Computed properties of AuCu2Sn3 (C2/m)

The starting structure is that of SnCu (P6_3/mmc), with 1/3 of the Cu replaced by Au in one ordered arrangement.

Method
The DFT code relaxed the cell in PBEsol, with the DFT code's soft PAW datasets, plane waves to 420 eV, Gaussian smearing of 0.1 eV. A copy was also relaxed with the machine-learned potential PET-OMAD-S.

Computing times, on virtual CPUs of a shared Intel Xeon (Granite Rapids) server
Method | k-points | One run
PBEsol | 7×6×7 | 81 s on 6 CPUs
PET-OMAD-S | n/a | under 1 s on 1 CPU
One run is the wall time to compute the 12-atom cell from scratch, at fixed geometry with those k-points, plus any analysis of its bands, orbitals and charges, which differs between methods.

The density of states is a broadened average over interpolated bands, and can be 20% or more from the value at the Fermi level itself.

Structure
data_AuCu2Sn3
_symmetry_space_group_name_H-M 'C2/m'
_symmetry_Int_Tables_number 12
_cell_length_a 21.761
_cell_length_b 4.194
_cell_length_c 5.177
_cell_angle_alpha 90
_cell_angle_beta 90.16
_cell_angle_gamma 90
loop_
_atom_site_label
_atom_site_fract_x
_atom_site_fract_y
_atom_site_fract_z
Cu1 0.164 0 0.5007
Cu2 0 0.5 0
Cu3 0 0.5 0.5
Sn1 0.2779 0 0.275
Sn2 0.6073 0 0.2654
Sn3 0.0509 0 0.749
Au1 0.1662 0 0.0006

Stability
At 0 K, PBEsol finds no imaginary vibration at the zone centre.

Properties
Property | Method and value
Formation energy (eV/atom) | PBEsol gives −0.119, PET-OMAD-S gives −0.114
Volume per atom (Å³) | PBEsol gives 19.68, PET-OMAD-S gives 19.65
Bulk modulus (GPa) | PET-OMAD-S gives 86
Density of states within 0.4 eV of E_F (states/eV per atom) | PBEsol gives 0.34
Highest phonon at Γ (cm⁻¹) | PBEsol gives 229, PET-OMAD-S gives 229

It has no band gap in PBEsol.